Relaxed structures: H2HgF4

In H2HgF4, every Hg atom was replaced by Mg, Zn or Cd. Each began in the structure of H2HgF4, and the atoms and the lattice relaxed within its symmetry.

H2HgF4 (C2/m), relaxed in r2SCAN+D3(BJ) (VASP):
{"group": "C2/m", "cell": {"a": 9.587, "b": 4.334, "c": 3.762, "beta": 95.24}, "sites": [["F", "4i", 0.1358, 0.5, 0.0993], ["F", "4i", 0.1438, 0, 0.5824], ["H", "4i", 0.2283, 0.5, 0.2562], ["Hg", "2a", 0, 0, 0]]}

H2MgF4 (C2/m), unstable to distortion according to a learned potential, relaxed in r2SCAN+D3(BJ) (VASP):
{"group": "C2/m", "cell": {"a": 9.85, "b": 4.085, "c": 3.204, "beta": 107.37}, "sites": [["F", "4i", 0.1236, 0.5, 0.1156], ["F", "4i", 0.1291, 0, 0.6195], ["H", "4i", 0.2312, 0.5, 0.234], ["Mg", "2a", 0, 0, 0]]}

H2ZnF4 (C2/m), unstable to distortion according to a learned potential, relaxed in r2SCAN+D3(BJ) (VASP):
{"group": "C2/m", "cell": {"a": 9.347, "b": 4.244, "c": 3.175, "beta": 96.81}, "sites": [["F", "4i", 0.1286, 0.5, 0.0741], ["F", "4i", 0.1341, 0, 0.5606], ["H", "4i", 0.2229, 0.5, 0.2522], ["Zn", "2a", 0, 0, 0]]}

H2CdF4 (C2/m), held on the lattice of H2HgF4, relaxed in rev-vdW-DF2 (Quantum ESPRESSO):
{"group": "C2/m", "cell": {"a": 9.715, "b": 4.493, "c": 3.885, "beta": 91.37}, "sites": [["Cd", "2a", 0, 0, 0], ["F", "4i", 0.126, 0.5, 0.1438], ["F", "4i", 0.1478, 0, 0.6045], ["H", "4i", 0.2231, 0.5, 0.2693]]}

H2CdF4 (C2/m), held on the lattice of H2HgF4, relaxed in r2SCAN+D3(BJ) (VASP):
{"group": "C2/m", "cell": {"a": 9.589, "b": 4.335, "c": 3.762, "beta": 95.25}, "sites": [["Cd", "2a", 0, 0, 0], ["F", "4i", 0.1312, 0.5, 0.1187], ["F", "4i", 0.143, 0, 0.5794], ["H", "4i", 0.2266, 0.5, 0.2689]]}
